Relaxed structures: TiAu2

In TiAu2, one Ti atom in 9 was replaced by Fe or Pt. All runs used one cell of 27 atoms, in which the atoms and the lattice relaxed.

TiAu2 (I4/mmm), spin-polarized, relaxed in r2SCAN+rVV10:
{"group": "I4/mmm", "cell": {"a": 3.418, "c": 8.549}, "sites": [["Au", "4e", 0, 0, 0.3355], ["Ti", "2a", 0, 0, 0]]}

Fe substituting for Ti in TiAu2 (I4/mmm), 1 in 9, spin-polarized, relaxed in r2SCAN:
{"group": "I4/mmm", "cell": {"a": 10.291, "c": 8.558}, "sites": [["Au", "4e", 0, 0, 0.3361], ["Au", "16m", 0.1662, 0.1662, 0.1635], ["Au", "16n", 0, 0.3342, 0.3358], ["Fe", "2a", 0, 0, 0], ["Ti", "8h", 0.1657, 0.1657, 0.5], ["Ti", "8i", 0, 0.3314, 0]]}

Fe substituting for Ti in TiAu2 (I4/mmm), 1 in 9, spin-polarized, relaxed in PBEsol:
{"group": "I4/mmm", "cell": {"a": 10.216, "c": 8.461}, "sites": [["Au", "4e", 0, 0, 0.3351], ["Au", "16m", 0.1672, 0.1672, 0.1644], ["Au", "16n", 0, 0.3335, 0.3357], ["Fe", "2a", 0, 0, 0], ["Ti", "8h", 0.1663, 0.1663, 0.5], ["Ti", "8i", 0, 0.3297, 0]]}

Fe substituting for Ti in TiAu2 (I4/mmm), 1 in 9, spin-polarized, relaxed in r2SCAN+rVV10:
{"group": "I4/mmm", "cell": {"a": 10.239, "c": 8.527}, "sites": [["Au", "4e", 0, 0, 0.3361], ["Au", "16m", 0.1662, 0.1662, 0.1636], ["Au", "16n", 0, 0.3341, 0.3357], ["Fe", "2a", 0, 0, 0], ["Ti", "8h", 0.1659, 0.1659, 0.5], ["Ti", "8i", 0, 0.3314, 0]]}

Pt substituting for Ti in TiAu2 (I4/mmm), 1 in 9, spin-polarized, relaxed in r2SCAN:
{"group": "I4/mmm", "cell": {"a": 10.309, "c": 8.576}, "sites": [["Au", "4e", 0, 0, 0.336], ["Au", "16m", 0.1702, 0.1702, 0.1642], ["Au", "16n", 0, 0.3347, 0.3367], ["Pt", "2a", 0, 0, 0], ["Ti", "8h", 0.1643, 0.1643, 0.5], ["Ti", "8i", 0, 0.3279, 0]]}

Pt substituting for Ti in TiAu2 (I4/mmm), 1 in 9, spin-polarized, relaxed in PBEsol:
{"group": "I4/mmm", "cell": {"a": 10.238, "c": 8.482}, "sites": [["Au", "4e", 0, 0, 0.338], ["Au", "16m", 0.1702, 0.1702, 0.1651], ["Au", "16n", 0, 0.3335, 0.3363], ["Pt", "2a", 0, 0, 0], ["Ti", "8h", 0.166, 0.166, 0.5], ["Ti", "8i", 0, 0.3273, 0]]}

Pt substituting for Ti in TiAu2 (I4/mmm), 1 in 9, spin-polarized, relaxed in r2SCAN+rVV10:
{"group": "I4/mmm", "cell": {"a": 10.256, "c": 8.546}, "sites": [["Au", "4e", 0, 0, 0.3362], ["Au", "16m", 0.1701, 0.1701, 0.1644], ["Au", "16n", 0, 0.3346, 0.3367], ["Pt", "2a", 0, 0, 0], ["Ti", "8h", 0.1645, 0.1645, 0.5], ["Ti", "8i", 0, 0.3278, 0]]}
